Relaxed structures: In4AlSb5

In In4AlSb5, a fraction x of the Sb atoms was replaced by As. Every composition used one cell of 10 atoms with 5 of these sites, and the atoms and the lattice relaxed.

In4AlSb2As3 (C2), relaxed in PBE (VASP):
{"group": "C2", "cell": {"a": 13.984, "b": 6.289, "c": 9.891, "beta": 134.77}, "sites": [["Al", "2a", 0, 0.4683, 0], ["As", "2b", 0, 0.7521, 0.5], ["As", "4c", 0.0982, 0.264, 0.9043], ["In", "4c", 0.0887, 0.0013, 0.3878], ["In", "4c", 0.1983, 0.5153, 0.8061], ["Sb", "4c", 0.1921, 0.7342, 0.283]]}
